Relaxed structures: CsNaS

In CsNaS, every Cs atom was replaced by Rb or Tl. Each began in the structure of CsNaS, and the atoms and the lattice relaxed within its symmetry.

CsNaS (P4/nmm), relaxed in HSE06 (VASP):
{"group": "P4/nmm", "origin": 2, "cell": {"a": 4.812, "c": 7.89}, "sites": [["Cs", "2c", 0.25, 0.25, 0.6515], ["Na", "2a", 0.25, 0.75, 0], ["S", "2c", 0.25, 0.25, 0.1925]]}

CsNaS (P4/nmm), relaxed in r2SCAN (VASP):
{"group": "P4/nmm", "origin": 2, "cell": {"a": 4.809, "c": 7.835}, "sites": [["Cs", "2c", 0.25, 0.25, 0.6502], ["Na", "2a", 0.25, 0.75, 0], ["S", "2c", 0.25, 0.25, 0.1902]]}

CsNaS (P4/nmm), relaxed in LDA (GPAW):
{"group": "P4/nmm", "origin": 2, "cell": {"a": 4.651, "c": 7.695}, "sites": [["Cs", "2c", 0.25, 0.25, 0.6461], ["Na", "2a", 0.25, 0.75, 0], ["S", "2c", 0.25, 0.25, 0.1962]]}

CsNaS (P4/nmm), relaxed in vdW-DF3-opt2 (Quantum ESPRESSO):
{"group": "P4/nmm", "origin": 2, "cell": {"a": 4.745, "c": 7.841}, "sites": [["Cs", "2c", 0.25, 0.25, 0.6468], ["Na", "2a", 0.25, 0.75, 0], ["S", "2c", 0.25, 0.25, 0.1954]]}

RbNaS (P4/nmm), relaxed in LDA (GPAW):
{"group": "P4/nmm", "origin": 2, "cell": {"a": 4.559, "c": 7.412}, "sites": [["Na", "2a", 0.25, 0.75, 0], ["Rb", "2c", 0.25, 0.25, 0.6482], ["S", "2c", 0.25, 0.25, 0.2093]]}

RbNaS (P4/nmm), relaxed in vdW-DF3-opt2 (Quantum ESPRESSO):
{"group": "P4/nmm", "origin": 2, "cell": {"a": 4.657, "c": 7.554}, "sites": [["Na", "2a", 0.25, 0.75, 0], ["Rb", "2c", 0.25, 0.25, 0.6479], ["S", "2c", 0.25, 0.25, 0.2082]]}

TlNaS (P4/nmm), unstable to distortion according to a learned potential, relaxed in PBEsol (Quantum ESPRESSO):
{"group": "P4/nmm", "origin": 2, "cell": {"a": 4.662, "c": 6.76}, "sites": [["Na", "2a", 0.25, 0.75, 0], ["S", "2c", 0.25, 0.25, 0.2324], ["Tl", "2c", 0.25, 0.25, 0.6432]]}

TlNaS (P4/nmm), unstable to distortion according to a learned potential, relaxed in r2SCAN (VASP):
{"group": "P4/nmm", "origin": 2, "cell": {"a": 4.727, "c": 6.79}, "sites": [["Na", "2a", 0.25, 0.75, 0], ["S", "2c", 0.25, 0.25, 0.226], ["Tl", "2c", 0.25, 0.25, 0.6402]]}

TlNaS (P4/nmm), unstable to distortion according to a learned potential, relaxed in vdW-DF3-opt2 (Quantum ESPRESSO):
{"group": "P4/nmm", "origin": 2, "cell": {"a": 4.689, "c": 6.856}, "sites": [["Na", "2a", 0.25, 0.75, 0], ["S", "2c", 0.25, 0.25, 0.2256], ["Tl", "2c", 0.25, 0.25, 0.642]]}

RbNaS (P4/nmm), held on the lattice of CsNaS, relaxed in HSE06 (VASP):
{"group": "P4/nmm", "origin": 2, "cell": {"a": 4.812, "c": 7.891}, "sites": [["Na", "2a", 0.25, 0.75, 0], ["Rb", "2c", 0.25, 0.25, 0.6526], ["S", "2c", 0.25, 0.25, 0.2021]]}

RbNaS (P4/nmm), held on the lattice of CsNaS, relaxed in PBEsol (Quantum ESPRESSO):
{"group": "P4/nmm", "origin": 2, "cell": {"a": 4.739, "c": 7.809}, "sites": [["Na", "2a", 0.25, 0.75, 0], ["Rb", "2c", 0.25, 0.25, 0.6496], ["S", "2c", 0.25, 0.25, 0.2064]]}

RbNaS (P4/nmm), held on the lattice of CsNaS, relaxed in r2SCAN (VASP):
{"group": "P4/nmm", "origin": 2, "cell": {"a": 4.808, "c": 7.835}, "sites": [["Na", "2a", 0.25, 0.75, 0], ["Rb", "2c", 0.25, 0.25, 0.6521], ["S", "2c", 0.25, 0.25, 0.2009]]}

RbNaS (P4/nmm), held on the lattice of CsNaS, relaxed in LDA (GPAW):
{"group": "P4/nmm", "origin": 2, "cell": {"a": 4.651, "c": 7.694}, "sites": [["Na", "2a", 0.25, 0.75, 0], ["Rb", "2c", 0.25, 0.25, 0.6493], ["S", "2c", 0.25, 0.25, 0.2068]]}

RbNaS (P4/nmm), held on the lattice of CsNaS, relaxed in vdW-DF3-opt2 (Quantum ESPRESSO):
{"group": "P4/nmm", "origin": 2, "cell": {"a": 4.746, "c": 7.84}, "sites": [["Na", "2a", 0.25, 0.75, 0], ["Rb", "2c", 0.25, 0.25, 0.6489], ["S", "2c", 0.25, 0.25, 0.2058]]}
